Magnetic moments of Na2Co4Zn2O7 (P42nm)

The starting structure is that of K2Zn6O7 (P42nm), with the Zn on one of its sites replaced by Co, and K replaced by Na.

Method
VASP relaxed the atoms and the lattice in PBE+U, with PBE PAW potentials (O, Na_pv, Co, Zn), a 520 eV cutoff, Gaussian smearing of 0.05 eV, U = 3.32 eV on Co d and 2×2×7 k-points along the computed cell's own vectors. r2SCAN was run once at that geometry, with no U, from the same starting spins. The spins are collinear and spin–orbit coupling is left out, so no moment has an orbital part. An atom's moment is the part within a sphere round it, so the atoms' moments needn't add up to the cell's. In a test, such moments on V to Ni lay typically 0.2 to 0.4 μB from measured ordered moments. In a test, a search of spin orders like the one below ended with antiparallel spins for three in four known antiferromagnets, and with parallel ones for seven in eight ferromagnets.

Computing times, on virtual CPUs of a shared Intel Xeon server
Method | k-points | Work | Runs | Total CPU time
PBE+U (VASP) | 2×2×7 | 1 cell of 30 atoms, relaxed | 7 | 6.8 h
r2SCAN (VASP) | 2×2×7 | 1 cell of 30 atoms, fixed geometry | 1 | 2 h
A total includes any relaxation, mostly from another method's geometry, and further runs for band edges, spin states, other properties or references, whose cells and meshes can differ.

The PBE+U formation energy is against the pure elements, each relaxed by the same method but with no U on Co. It includes the fitted corrections of Wang et al. (2021) that the Materials Project uses: −0.687 eV for each O and −1.638 eV for each Co. In a test on known compounds, such values lay typically 0.05 eV per atom from measured enthalpies, and over 0.18 in one case of ten. It doesn't show whether the crystal is stable against other compounds.

Structure
The crystal is tetragonal (P42nm). Its 30-atom cell in extended XYZ format, in Å:
30
Lattice="10.8258 0 0 0 10.8258 0 0 0 3.3023" pbc="T T T"
O 10.778 3.314 1.639
O 2.099 5.365 3.29
O 3.314 10.778 1.639
O 8.727 5.461 3.29
O 7.55 3.276 1.651
O 5.413 5.413 0.059
O 2.137 2.137 3.302
O 3.276 7.55 1.651
O 8.689 8.689 3.302
O 0.048 7.512 1.639
O 5.461 8.727 3.29
O 0 0 1.71
O 7.512 0.048 1.639
O 5.365 2.099 3.29
Na 4.082 4.082 1.692
Na 9.494 1.331 0.041
Na 6.744 6.744 1.692
Na 1.331 9.494 0.041
Co 6.399 1.637 1.64
Co 0.987 3.776 3.291
Co 1.637 6.399 1.64
Co 9.839 7.05 3.291
Co 3.776 0.987 3.291
Co 4.426 9.189 1.64
Co 7.05 9.839 3.291
Co 9.189 4.426 1.64
Zn 9.481 9.481 1.648
Zn 6.757 4.068 3.299
Zn 1.345 1.345 1.648
Zn 4.068 6.757 3.299

Spin moments in μB, in the same order of atoms:
PBE+U: 0.04 −0.04 −0.04 −0.04 0.00 0.00 0.00 0.00 0.00 0.04 0.04 0.00 −0.04 0.04 0.00 0.00 0.00 0.00 2.62 2.62 −2.62 2.62 −2.62 2.62 −2.62 −2.62 0.00 0.00 0.00 0.00
r2SCAN: 0.06 −0.06 −0.06 −0.06 0.00 0.00 0.00 0.00 0.00 0.06 0.06 0.00 −0.06 0.06 0.00 0.00 0.00 0.00 2.53 2.53 −2.53 2.53 −2.53 2.53 −2.53 −2.53 0.00 0.00 0.00 0.00

Results
Net spin moment of the 30-atom cell: PBE+U gives 0.00 μB, r2SCAN gives 0.00 μB
Formation energy: PBE+U gives −1.433 eV/atom
Volume: PBE+U gives 12.90 Å³ per atom

In PBE+U the state given has antiparallel spins that cancel, and a gap at the computed k-points. Its spins started with sizes of 4 μB on Co. The crystal was first relaxed from a start with parallel spins, and two other patterns of signs were then tried at that geometry. The lower lay 45 meV per atom of Co below the first state, so it was relaxed in its turn and is the one given. The first had parallel spins, with a net moment of 24.00 μB for this cell. An order that wasn't tried may lie lower. The relaxation kept the symmetry of the atoms and their starting spins. Any distortions of under 0.02 Å were then averaged out.